Relaxed structures: In3Ga3As4Sb2

One point defect at a time was put into In3Ga3As4Sb2: In-on-Ga antisite (site 2 of 3); Ga vacancy (site 3 of 3); Ga-on-Sb antisite (next to 1 Ga and 3 In). The perfect cell has 24 atoms. Its lattice was held, and the atoms relaxed.

A neutral In-on-Ga antisite (site 2 of 3) in In3Ga3As4Sb2 (Pm), 24-atom cell, relaxed in r2SCAN:
24
Lattice="0 8.5329 0 7.4071 4.2665 0.0047 -0.0067 4.2665 -10.5023" pbc="T T T"
In 3.654 6.425 -7.977
In 3.654 10.641 -7.977
In 0.076 4.266 -7.855
In 0.062 8.533 -7.855
As 1.261 6.399 -6.958
As 1.261 10.667 -6.958
Sb 4.958 8.533 -6.804
Sb 4.918 12.799 -6.832
In 1.23 6.383 -4.312
In 1.23 10.683 -4.312
Ga 4.927 8.533 -4.199
Ga 4.91 12.799 -4.197
As 6.066 6.399 -3.451
As 2.559 8.533 -3.542
As 6.066 10.667 -3.451
As 2.564 4.266 -3.405
Ga 2.56 4.266 -0.953
Ga 6.06 6.399 -0.987
Ga 6.06 10.667 -0.987
In 2.559 8.533 -0.942
Sb 7.401 8.533 -0.153
As 3.74 2.225 -0.117
Sb 7.309 4.266 -0.121
As 3.74 6.308 -0.117

A neutral In-on-Ga antisite (site 2 of 3) in In3Ga3As4Sb2 (Pm), 24-atom cell, relaxed in PBEsol:
24
Lattice="0 8.5097 0 7.376 4.2549 0.0003 -0.0004 4.2549 -10.4648" pbc="T T T"
In 3.645 6.409 -7.952
In 3.645 10.61 -7.952
In 0.083 4.255 -7.829
In 0.063 8.51 -7.828
As 1.261 6.383 -6.935
As 1.261 10.637 -6.935
Sb 4.944 8.51 -6.782
Sb 4.897 12.765 -6.812
In 1.226 6.364 -4.297
In 1.226 10.655 -4.297
Ga 4.913 8.51 -4.185
Ga 4.894 12.765 -4.186
As 2.548 8.51 -3.532
As 2.553 4.255 -3.396
As 6.045 6.381 -3.445
As 6.045 10.639 -3.445
Ga 6.036 6.383 -0.985
Ga 6.036 10.637 -0.985
Ga 2.546 4.255 -0.948
In 2.548 8.51 -0.938
Sb 7.37 8.51 -0.155
As 3.723 2.218 -0.118
Sb 7.279 4.255 -0.124
As 3.723 6.291 -0.118

A neutral Ga vacancy (site 3 of 3) in In3Ga3As4Sb2 (Pm), 24-atom cell, relaxed in r2SCAN:
23
Lattice="0 8.5329 0 7.4071 4.2665 0.0047 -0.0067 4.2665 -10.5023" pbc="T T T"
In 3.788 6.89 -8.017
In 3.788 10.176 -8.017
In 7.201 8.533 -7.861
In 7.381 12.799 -7.849
As 1.275 6.389 -7.101
As 1.275 10.676 -7.101
Sb 4.732 12.799 -7.056
Sb 4.958 8.533 -4.736
In 1.277 6.408 -4.461
In 1.277 10.658 -4.461
Ga 4.885 12.799 -4.423
As 6.115 6.337 -3.56
As 6.115 10.729 -3.56
As 2.564 4.266 -3.537
As 2.574 8.533 -3.45
Ga 2.561 4.266 -1.088
Ga 6.055 6.419 -1.068
Ga 6.055 10.647 -1.068
Ga 2.611 8.533 -0.931
Sb 7.397 12.799 -0.263
Sb 0.006 4.266 -0.216
As 3.711 6.359 -0.217
As 3.711 10.707 -0.217

A neutral Ga vacancy (site 3 of 3) in In3Ga3As4Sb2 (Pm), 24-atom cell, relaxed in PBEsol:
23
Lattice="0 8.5097 0 7.376 4.2549 0.0003 -0.0004 4.2549 -10.4648" pbc="T T T"
In 3.802 6.88 -7.963
In 3.802 10.14 -7.963
In 7.138 8.51 -7.842
In 7.356 12.765 -7.805
As 1.281 6.359 -7.089
As 1.281 10.66 -7.089
Sb 4.705 12.765 -7.03
Sb 4.931 8.51 -4.783
In 1.272 6.392 -4.45
In 1.272 10.627 -4.45
Ga 4.872 12.765 -4.402
As 6.089 6.328 -3.567
As 6.089 10.691 -3.567
As 2.552 4.255 -3.525
As 2.567 8.51 -3.444
Ga 2.55 4.255 -1.076
Ga 6.025 6.415 -1.074
Ga 6.025 10.605 -1.074
Ga 2.61 8.51 -0.914
Sb 7.361 12.765 -0.292
Sb 0.009 4.255 -0.199
As 3.697 6.337 -0.198
As 3.697 10.683 -0.198

A neutral Ga-on-Sb antisite (next to 1 Ga and 3 In) in In3Ga3As4Sb2 (Pm), 24-atom cell, relaxed in r2SCAN:
24
Lattice="0 8.5329 0 7.4071 4.2665 0.0047 -0.0067 4.2665 -10.5023" pbc="T T T"
In 3.694 6.567 -8.028
In 3.694 10.499 -8.028
In 0.049 8.533 -7.826
In 7.377 8.533 -7.811
As 1.275 6.399 -6.937
As 1.275 10.667 -6.937
Sb 4.861 12.799 -6.859
Ga 4.942 8.533 -6.713
In 1.242 6.42 -4.273
Ga 4.93 8.533 -4.287
In 1.242 10.646 -4.273
Ga 4.928 12.799 -4.203
As 6.071 6.401 -3.457
As 6.071 10.665 -3.457
As 2.565 4.266 -3.431
As 2.594 8.533 -3.402
Ga 2.548 4.266 -0.984
Ga 6.067 6.393 -0.991
Ga 6.067 10.673 -0.991
Ga 2.556 8.533 -0.949
As 3.692 6.391 -0.176
As 3.692 10.675 -0.176
Sb 7.399 8.533 -0.142
Sb 7.403 12.799 -0.126

A neutral Ga-on-Sb antisite (next to 1 Ga and 3 In) in In3Ga3As4Sb2 (Pm), 24-atom cell, relaxed in PBEsol:
24
Lattice="0 8.5097 0 7.376 4.2549 0.0003 -0.0004 4.2549 -10.4648" pbc="T T T"
In 3.689 6.558 -8.007
In 3.689 10.461 -8.007
In 0.049 8.51 -7.795
In 7.349 8.51 -7.79
As 1.277 6.38 -6.917
As 1.277 10.639 -6.917
Sb 4.833 12.765 -6.842
Ga 4.929 8.51 -6.682
In 1.24 6.403 -4.262
Ga 4.918 8.51 -4.256
In 1.24 10.617 -4.262
Ga 4.91 12.765 -4.193
As 6.051 6.383 -3.453
As 6.051 10.637 -3.453
As 2.553 4.255 -3.425
As 2.585 8.51 -3.392
Ga 2.535 4.255 -0.98
Ga 6.041 6.377 -0.988
Ga 6.041 10.642 -0.988
Ga 2.545 8.51 -0.938
As 3.674 6.372 -0.18
As 3.674 10.647 -0.18
Sb 7.367 8.51 -0.142
Sb 7.37 12.765 -0.13
